Relaxed structures: WMoS3Te

In WMoS3Te, one S atom in 12 (site 1 of 3) was replaced by P, Cl or Se. All runs used one cell of 24 atoms, in which the atoms and the lattice relaxed.

WMoS3Te (P3m1), relaxed in r2SCAN+D3(BJ) (VASP):
{"group": "P3m1", "cell": {"a": 3.25, "c": 12.81}, "sites": [["Mo", "1b", "1/3", "2/3", 0.7691], ["S", "1a", 0, 0, 0.8859], ["S", "1b", "1/3", "2/3", 0.1225], ["S", "1b", "1/3", "2/3", 0.3621], ["Te", "1a", 0, 0, 0.6181], ["W", "1a", 0, 0, 0.2424]]}

P substituting for S (site 1 of 3) in WMoS3Te (P3m1), 1 in 12, relaxed in r2SCAN+D3(BJ) (VASP):
{"group": "P3m1", "cell": {"a": 6.532, "c": 12.597}, "sites": [["Mo", "1a", 0, 0, 0.2323], ["Mo", "3d", 0.5001, 0.0003, 0.2318], ["P", "1a", 0, 0, 0.6331], ["S", "1a", 0, 0, 0.8773], ["S", "1b", "1/3", "2/3", 0.1147], ["S", "3d", 0.0029, 0.5015, 0.8765], ["S", "3d", 0.3332, 0.1666, 0.1146], ["S", "3d", 0.5004, 0.0007, 0.6356], ["Te", "1b", "1/3", "2/3", 0.3851], ["Te", "3d", 0.3332, 0.1666, 0.3857], ["W", "1b", "1/3", "2/3", 0.7557], ["W", "3d", 0.3318, 0.1659, 0.7563]]}

P substituting for S (site 1 of 3) in WMoS3Te (P3m1), 1 in 12, relaxed in rev-vdW-DF2 (VASP):
{"group": "P3m1", "cell": {"a": 6.537, "c": 12.576}, "sites": [["Mo", "1a", 0, 0, 0.2325], ["Mo", "3d", 0.5002, 0.0003, 0.232], ["P", "1a", 0, 0, 0.6305], ["S", "1a", 0, 0, 0.8781], ["S", "1b", "1/3", "2/3", 0.1138], ["S", "3d", 0.0028, 0.5014, 0.8776], ["S", "3d", 0.3332, 0.1666, 0.1137], ["S", "3d", 0.5004, 0.0007, 0.6338], ["Te", "1b", "1/3", "2/3", 0.3872], ["Te", "3d", 0.3332, 0.1666, 0.3879], ["W", "1b", "1/3", "2/3", 0.7553], ["W", "3d", 0.3321, 0.1661, 0.7558]]}

Cl substituting for S (site 1 of 3) in WMoS3Te (P3m1), 1 in 12, relaxed in r2SCAN+D3(BJ) (VASP):
{"group": "P3m1", "cell": {"a": 6.525, "c": 12.813}, "sites": [["Cl", "1a", 0, 0, 0.6307], ["Mo", "1a", 0, 0, 0.2305], ["Mo", "3d", 0.0001, 0.5001, 0.2305], ["S", "1a", 0, 0, 0.8731], ["S", "1b", "1/3", "2/3", 0.114], ["S", "3d", 0.0006, 0.5003, 0.6396], ["S", "3d", 0.3333, 0.1666, 0.114], ["S", "3d", 0.501, 0.002, 0.8792], ["Te", "1b", "1/3", "2/3", 0.3813], ["Te", "3d", 0.3334, 0.1667, 0.3811], ["W", "1b", "1/3", "2/3", 0.7589], ["W", "3d", 0.3441, 0.1721, 0.7594]]}

Cl substituting for S (site 1 of 3) in WMoS3Te (P3m1), 1 in 12, relaxed in rev-vdW-DF2 (VASP):
{"group": "P3m1", "cell": {"a": 6.519, "c": 12.805}, "sites": [["Cl", "1a", 0, 0, 0.6289], ["Mo", "1a", 0, 0, 0.2304], ["Mo", "3d", 0.0002, 0.5001, 0.2303], ["S", "1a", 0, 0, 0.8754], ["S", "1b", "1/3", "2/3", 0.1125], ["S", "3d", 0.0008, 0.5004, 0.6378], ["S", "3d", 0.3332, 0.1666, 0.1126], ["S", "3d", 0.5011, 0.0022, 0.8807], ["Te", "1b", "1/3", "2/3", 0.3831], ["Te", "3d", 0.3335, 0.1668, 0.3829], ["W", "1b", "1/3", "2/3", 0.7589], ["W", "3d", 0.3424, 0.1712, 0.7593]]}

Se substituting for S (site 1 of 3) in WMoS3Te (P3m1), 1 in 12, relaxed in r2SCAN+D3(BJ) (VASP):
{"group": "P3m1", "cell": {"a": 6.518, "c": 12.882}, "sites": [["Mo", "1a", 0, 0, 0.2302], ["Mo", "3d", 0.0002, 0.5001, 0.2299], ["S", "1a", 0, 0, 0.8766], ["S", "1b", "1/3", "2/3", 0.114], ["S", "3d", 0.0005, 0.5003, 0.8791], ["S", "3d", 0.3331, 0.1666, 0.114], ["S", "3d", 0.5, 0.0001, 0.6409], ["Se", "1a", 0, 0, 0.6289], ["Te", "1b", "1/3", "2/3", 0.3802], ["Te", "3d", 0.334, 0.167, 0.3798], ["W", "1b", "1/3", "2/3", 0.7597], ["W", "3d", 0.3366, 0.1683, 0.7598]]}

Se substituting for S (site 1 of 3) in WMoS3Te (P3m1), 1 in 12, relaxed in rev-vdW-DF2 (VASP):
{"group": "P3m1", "cell": {"a": 6.524, "c": 12.874}, "sites": [["Mo", "1a", 0, 0, 0.2305], ["Mo", "3d", 0.0003, 0.5002, 0.2302], ["S", "1a", 0, 0, 0.8775], ["S", "1b", "1/3", "2/3", 0.1131], ["S", "3d", 0.0006, 0.5003, 0.88], ["S", "3d", 0.3331, 0.1666, 0.1132], ["S", "3d", 0.5001, 0.0001, 0.6392], ["Se", "1a", 0, 0, 0.6269], ["Te", "1b", "1/3", "2/3", 0.3821], ["Te", "3d", 0.334, 0.167, 0.3816], ["W", "1b", "1/3", "2/3", 0.7592], ["W", "3d", 0.3366, 0.1683, 0.7594]]}
